Relaxed structures: Pt5Ag

Films of Pt5Ag with (110) faces were cut to different thicknesses. Each has the bulk's composition, and bare surfaces. Indices refer to the conventional cell of the ordered crystal (P4/mmm). On the cubic axes of the simpler crystal in which Ag and Pt aren't told apart, (110) is of the type {100}. The in-plane lattice was held at the bulk's, and all atoms relaxed.

The (110) surface of Pt5Ag (P4/mmm), 3.9 Å film, relaxed in r2SCAN:
12
Lattice="12.0856 0 0 0 3.9327 0 0 0 14.9558" pbc="T T F"
Pt 1.888 0 6.508
Ag 6.043 0 6.47
Pt 10.197 0 6.508
Pt 0 1.966 6.509
Pt 3.82 1.966 6.583
Pt 8.265 1.966 6.583
Pt 0 0 8.447
Pt 3.82 0 8.373
Pt 8.265 0 8.373
Pt 1.888 1.966 8.448
Pt 10.197 1.966 8.448
Ag 6.043 1.966 8.485

The (110) surface of Pt5Ag (P4/mmm), 3.9 Å film, relaxed in PBEsol:
12
Lattice="11.9704 0 0 0 3.9118 0 0 0 14.9558" pbc="T T F"
Pt 1.888 0 6.518
Ag 5.985 0 6.48
Pt 10.082 0 6.518
Pt 0 1.956 6.518
Pt 3.807 1.956 6.581
Pt 8.163 1.956 6.581
Pt 0 0 8.437
Pt 3.807 0 8.374
Pt 8.163 0 8.374
Pt 1.888 1.956 8.438
Pt 10.082 1.956 8.438
Ag 5.985 1.956 8.476

The (110) surface of Pt5Ag (P4/mmm), 5.9 Å film, relaxed in r2SCAN:
18
Lattice="12.0856 0 0 0 3.9327 0 0 0 16.9117" pbc="T T F"
Ag 6.043 0 6.377
Pt 1.942 0 6.544
Pt 10.144 0 6.544
Pt 0 1.966 6.545
Pt 3.859 1.966 6.589
Pt 8.227 1.966 6.589
Pt 0 0 8.456
Pt 4.002 0 8.456
Pt 8.084 0 8.456
Pt 1.946 1.966 8.456
Ag 6.043 1.966 8.456
Pt 10.139 1.966 8.456
Pt 3.859 1.966 10.323
Pt 8.227 1.966 10.323
Pt 1.942 0 10.368
Pt 10.144 0 10.368
Pt 0 1.966 10.367
Ag 6.043 0 10.534

The (110) surface of Pt5Ag (P4/mmm), 5.9 Å film, relaxed in PBEsol:
18
Lattice="11.9704 0 0 0 3.9118 0 0 0 16.9117" pbc="T T F"
Ag 5.985 0 6.392
Pt 1.942 0 6.56
Pt 10.028 0 6.56
Pt 0 1.956 6.561
Pt 3.847 1.956 6.591
Pt 8.123 1.956 6.591
Pt 0 0 8.456
Pt 3.976 0 8.456
Pt 7.994 0 8.456
Pt 1.944 1.956 8.456
Ag 5.985 1.956 8.456
Pt 10.026 1.956 8.456
Pt 3.847 1.956 10.321
Pt 8.123 1.956 10.321
Pt 1.942 0 10.352
Pt 10.028 0 10.352
Pt 0 1.956 10.351
Ag 5.985 0 10.52

The (110) surface of Pt5Ag (P4/mmm), 7.8 Å film, relaxed in r2SCAN:
24
Lattice="12.0856 0 0 0 3.9327 0 0 0 18.8675" pbc="T T F"
Ag 6.043 0 6.346
Pt 1.919 0 6.578
Pt 10.167 0 6.578
Pt 0 1.966 6.579
Pt 3.856 1.966 6.579
Pt 8.23 1.966 6.579
Ag 6.043 1.966 8.385
Pt 0 0 8.495
Pt 4.005 0 8.46
Pt 8.081 0 8.46
Pt 1.996 1.966 8.49
Pt 10.09 1.966 8.49
Pt 1.996 0 10.377
Pt 10.09 0 10.377
Pt 0 1.966 10.373
Pt 4.005 1.966 10.408
Pt 8.081 1.966 10.408
Ag 6.043 0 10.482
Pt 0 0 12.289
Pt 3.856 0 12.289
Pt 8.23 0 12.289
Pt 1.919 1.966 12.29
Pt 10.167 1.966 12.29
Ag 6.043 1.966 12.521

The (110) surface of Pt5Ag (P4/mmm), 7.8 Å film, relaxed in PBEsol:
24
Lattice="11.9704 0 0 0 3.9118 0 0 0 18.8675" pbc="T T F"
Ag 5.985 0 6.374
Pt 1.918 0 6.587
Pt 10.052 0 6.587
Pt 0 1.956 6.589
Pt 3.84 1.956 6.585
Pt 8.13 1.956 6.585
Ag 5.985 1.956 8.4
Pt 0 0 8.492
Pt 3.967 0 8.459
Pt 8.003 0 8.459
Pt 1.98 1.956 8.488
Pt 9.99 1.956 8.488
Pt 1.98 0 10.379
Pt 9.99 0 10.379
Pt 0 1.956 10.375
Pt 3.967 1.956 10.408
Pt 8.003 1.956 10.408
Ag 5.985 0 10.467
Pt 0 0 12.278
Pt 3.84 0 12.283
Pt 8.13 0 12.283
Pt 1.918 1.956 12.281
Pt 10.052 1.956 12.281
Ag 5.985 1.956 12.493

The (110) surface of Pt5Ag (P4/mmm), 9.8 Å film, relaxed in r2SCAN:
30
Lattice="12.0856 0 0 0 3.9327 0 0 0 20.8233" pbc="T T F"
Ag 6.043 0 6.33
Pt 1.925 0 6.569
Pt 10.16 0 6.569
Pt 0 1.966 6.551
Pt 3.84 1.966 6.557
Pt 8.245 1.966 6.557
Pt 3.978 0 8.444
Pt 8.108 0 8.444
Ag 6.043 1.966 8.359
Pt 0 0 8.486
Pt 1.97 1.966 8.503
Pt 10.116 1.966 8.503
Pt 2.01 0 10.412
Ag 6.043 0 10.412
Pt 10.075 0 10.412
Pt 0 1.966 10.412
Pt 3.99 1.966 10.412
Pt 8.096 1.966 10.412
Pt 0 0 12.337
Pt 1.97 1.966 12.32
Pt 10.116 1.966 12.32
Pt 3.978 0 12.379
Pt 8.108 0 12.379
Ag 6.043 1.966 12.464
Pt 1.925 0 14.255
Pt 10.16 0 14.255
Pt 0 1.966 14.272
Pt 3.84 1.966 14.266
Pt 8.245 1.966 14.266
Ag 6.043 0 14.493

The (110) surface of Pt5Ag (P4/mmm), 9.8 Å film, relaxed in PBEsol:
30
Lattice="11.9704 0 0 0 3.9118 0 0 0 20.8233" pbc="T T F"
Ag 5.985 0 6.367
Pt 1.921 0 6.584
Pt 10.049 0 6.584
Pt 0 1.956 6.573
Pt 3.828 1.956 6.575
Pt 8.142 1.956 6.575
Ag 5.985 1.956 8.383
Pt 0 0 8.489
Pt 3.948 0 8.453
Pt 8.022 0 8.453
Pt 1.96 1.956 8.503
Pt 10.01 1.956 8.503
Pt 1.987 0 10.412
Ag 5.985 0 10.412
Pt 9.983 0 10.412
Pt 0 1.956 10.412
Pt 3.952 1.956 10.412
Pt 8.018 1.956 10.412
Pt 0 0 12.334
Pt 1.96 1.956 12.321
Pt 10.01 1.956 12.321
Pt 3.948 0 12.37
Pt 8.022 0 12.37
Ag 5.985 1.956 12.441
Pt 1.921 0 14.239
Pt 10.049 0 14.239
Pt 3.828 1.956 14.249
Pt 8.142 1.956 14.249
Pt 0 1.956 14.25
Ag 5.985 0 14.457
